Relaxed structures: SrMgPdGe2

In SrMgPdGe2, every Mg atom was replaced by Al, Zn or Ag. Each began in the structure of SrMgPdGe2, and the atoms and the lattice relaxed within its symmetry.

SrMgPdGe2 (I-4m2), relaxed in BLYP (VASP):
{"group": "I-4m2", "cell": {"a": 4.433, "c": 11.486}, "sites": [["Ge", "4e", 0, 0, 0.3863], ["Mg", "2c", 0, 0.5, 0.25], ["Pd", "2d", 0, 0.5, 0.75], ["Sr", "2a", 0, 0, 0]]}

SrMgPdGe2 (I-4m2), relaxed in r2SCAN+SOC (our DFT code):
{"group": "I-4m2", "cell": {"a": 4.313, "c": 11.168}, "sites": [["Ge", "4e", 0, 0, 0.3878], ["Mg", "2c", 0, 0.5, 0.25], ["Pd", "2d", 0, 0.5, 0.75], ["Sr", "2a", 0, 0, 0]]}

SrMgPdGe2 (I-4m2), relaxed in TM (VASP):
{"group": "I-4m2", "cell": {"a": 4.278, "c": 11.093}, "sites": [["Ge", "4e", 0, 0, 0.3872], ["Mg", "2c", 0, 0.5, 0.25], ["Pd", "2d", 0, 0.5, 0.75], ["Sr", "2a", 0, 0, 0]]}

SrMgPdGe2 (I-4m2), relaxed in WC (SIESTA):
{"group": "I-4m2", "cell": {"a": 4.296, "c": 11.201}, "sites": [["Ge", "4e", 0, 0, 0.3881], ["Mg", "2c", 0, 0.5, 0.25], ["Pd", "2d", 0, 0.5, 0.75], ["Sr", "2a", 0, 0, 0]]}

SrAlPdGe2 (I-4m2), relaxed in PBEsol (our DFT code):
{"group": "I-4m2", "cell": {"a": 4.212, "c": 10.947}, "sites": [["Al", "2c", 0, 0.5, 0.25], ["Ge", "4e", 0, 0, 0.3834], ["Pd", "2d", 0, 0.5, 0.75], ["Sr", "2a", 0, 0, 0]]}

SrAlPdGe2 (I-4m2), relaxed in BLYP (VASP):
{"group": "I-4m2", "cell": {"a": 4.388, "c": 11.377}, "sites": [["Al", "2c", 0, 0.5, 0.25], ["Ge", "4e", 0, 0, 0.3806], ["Pd", "2d", 0, 0.5, 0.75], ["Sr", "2a", 0, 0, 0]]}

SrAlPdGe2 (I-4m2), relaxed in r2SCAN+SOC (our DFT code):
{"group": "I-4m2", "cell": {"a": 4.252, "c": 10.99}, "sites": [["Al", "2c", 0, 0.5, 0.25], ["Ge", "4e", 0, 0, 0.3825], ["Pd", "2d", 0, 0.5, 0.75], ["Sr", "2a", 0, 0, 0]]}

SrAlPdGe2 (I-4m2), relaxed in HSE06 (our DFT code):
{"group": "I-4m2", "cell": {"a": 4.263, "c": 10.92}, "sites": [["Al", "2c", 0, 0.5, 0.25], ["Ge", "4e", 0, 0, 0.3827], ["Pd", "2d", 0, 0.5, 0.75], ["Sr", "2a", 0, 0, 0]]}

SrAlPdGe2 (I-4m2), relaxed in WC (SIESTA):
{"group": "I-4m2", "cell": {"a": 4.231, "c": 11.023}, "sites": [["Al", "2c", 0, 0.5, 0.25], ["Ge", "4e", 0, 0, 0.3837], ["Pd", "2d", 0, 0.5, 0.75], ["Sr", "2a", 0, 0, 0]]}

SrZnPdGe2 (I-4m2), relaxed in BLYP (VASP):
{"group": "I-4m2", "cell": {"a": 4.485, "c": 10.908}, "sites": [["Ge", "4e", 0, 0, 0.3775], ["Pd", "2d", 0, 0.5, 0.75], ["Sr", "2a", 0, 0, 0], ["Zn", "2c", 0, 0.5, 0.25]]}

SrZnPdGe2 (I-4m2), relaxed in HSE06 (our DFT code):
{"group": "I-4m2", "cell": {"a": 4.322, "c": 10.652}, "sites": [["Ge", "4e", 0, 0, 0.3805], ["Pd", "2d", 0, 0.5, 0.75], ["Sr", "2a", 0, 0, 0], ["Zn", "2c", 0, 0.5, 0.25]]}

SrZnPdGe2 (I-4m2), relaxed in WC (SIESTA):
{"group": "I-4m2", "cell": {"a": 4.289, "c": 10.647}, "sites": [["Ge", "4e", 0, 0, 0.3803], ["Pd", "2d", 0, 0.5, 0.75], ["Sr", "2a", 0, 0, 0], ["Zn", "2c", 0, 0.5, 0.25]]}

SrAgPdGe2 (I-4m2), relaxed in BLYP (VASP):
{"group": "I-4m2", "cell": {"a": 4.648, "c": 10.528}, "sites": [["Ag", "2c", 0, 0.5, 0.25], ["Ge", "4e", 0, 0, 0.3758], ["Pd", "2d", 0, 0.5, 0.75], ["Sr", "2a", 0, 0, 0]]}

SrAgPdGe2 (I-4m2), relaxed in r2SCAN+SOC (our DFT code):
{"group": "I-4m2", "cell": {"a": 4.453, "c": 10.357}, "sites": [["Ag", "2c", 0, 0.5, 0.25], ["Ge", "4e", 0, 0, 0.3786], ["Pd", "2d", 0, 0.5, 0.75], ["Sr", "2a", 0, 0, 0]]}

SrAgPdGe2 (I-4m2), relaxed in TM (VASP):
{"group": "I-4m2", "cell": {"a": 4.401, "c": 10.364}, "sites": [["Ag", "2c", 0, 0.5, 0.25], ["Ge", "4e", 0, 0, 0.3793], ["Pd", "2d", 0, 0.5, 0.75], ["Sr", "2a", 0, 0, 0]]}

SrAgPdGe2 (I-4m2), relaxed in WC (SIESTA):
{"group": "I-4m2", "cell": {"a": 4.452, "c": 10.319}, "sites": [["Ag", "2c", 0, 0.5, 0.25], ["Ge", "4e", 0, 0, 0.3778], ["Pd", "2d", 0, 0.5, 0.75], ["Sr", "2a", 0, 0, 0]]}

SrZnPdGe2 (I-4m2), held on the lattice of SrMgPdGe2, relaxed in r2SCAN (our DFT code):
{"group": "I-4m2", "cell": {"a": 4.314, "c": 11.17}, "sites": [["Ge", "4e", 0, 0, 0.3786], ["Pd", "2d", 0, 0.5, 0.75], ["Sr", "2a", 0, 0, 0], ["Zn", "2c", 0, 0.5, 0.25]]}

SrZnPdGe2 (I-4m2), held on the lattice of SrMgPdGe2, relaxed in PBEsol (our DFT code):
{"group": "I-4m2", "cell": {"a": 4.272, "c": 11.124}, "sites": [["Ge", "4e", 0, 0, 0.3789], ["Pd", "2d", 0, 0.5, 0.75], ["Sr", "2a", 0, 0, 0], ["Zn", "2c", 0, 0.5, 0.25]]}

SrZnPdGe2 (I-4m2), held on the lattice of SrMgPdGe2, relaxed in BLYP (VASP):
{"group": "I-4m2", "cell": {"a": 4.433, "c": 11.486}, "sites": [["Ge", "4e", 0, 0, 0.3772], ["Pd", "2d", 0, 0.5, 0.75], ["Sr", "2a", 0, 0, 0], ["Zn", "2c", 0, 0.5, 0.25]]}

SrZnPdGe2 (I-4m2), held on the lattice of SrMgPdGe2, relaxed in r2SCAN+SOC (our DFT code):
{"group": "I-4m2", "cell": {"a": 4.313, "c": 11.168}, "sites": [["Ge", "4e", 0, 0, 0.3787], ["Pd", "2d", 0, 0.5, 0.75], ["Sr", "2a", 0, 0, 0], ["Zn", "2c", 0, 0.5, 0.25]]}

SrZnPdGe2 (I-4m2), held on the lattice of SrMgPdGe2, relaxed in HSE06 (our DFT code):
{"group": "I-4m2", "cell": {"a": 4.321, "c": 11.168}, "sites": [["Ge", "4e", 0, 0, 0.3804], ["Pd", "2d", 0, 0.5, 0.75], ["Sr", "2a", 0, 0, 0], ["Zn", "2c", 0, 0.5, 0.25]]}

SrZnPdGe2 (I-4m2), held on the lattice of SrMgPdGe2, relaxed in WC (SIESTA):
{"group": "I-4m2", "cell": {"a": 4.296, "c": 11.2}, "sites": [["Ge", "4e", 0, 0, 0.3801], ["Pd", "2d", 0, 0.5, 0.75], ["Sr", "2a", 0, 0, 0], ["Zn", "2c", 0, 0.5, 0.25]]}
